Relaxed structures: NbO2

The crystal structure of NbO2 was changed from I41/a to Pbca or rutile. The composition was held, and the atoms and the lattice relaxed within each structure's symmetry.

NbO2 (I41/a), relaxed in r2SCAN (VASP):
{"group": "I4_1/a", "origin": 2, "cell": {"a": 9.686, "c": 5.992}, "sites": [["Nb", "16f", 0.0114, 0.0077, 0.2767], ["O", "16f", 0.1027, 0.4012, 0.0078], ["O", "16f", 0.1095, 0.3851, 0.4867]]}

NbO2 (Pbca), relaxed in r2SCAN (VASP):
{"group": "Pbca", "cell": {"a": 4.984, "b": 5.289, "c": 9.808}, "sites": [["Nb", "8c", 0.0524, 0.146, 0.1431], ["O", "8c", 0.1788, 0.6544, 0.5312], ["O", "8c", 0.2433, 0.6001, 0.7866]]}

NbO2 (Pbca), relaxed in PBEsol (Quantum ESPRESSO):
{"group": "Pbca", "cell": {"a": 4.962, "b": 5.265, "c": 9.742}, "sites": [["Nb", "8c", 0.0536, 0.1442, 0.1439], ["O", "8c", 0.1777, 0.6559, 0.531], ["O", "8c", 0.2436, 0.6019, 0.788]]}
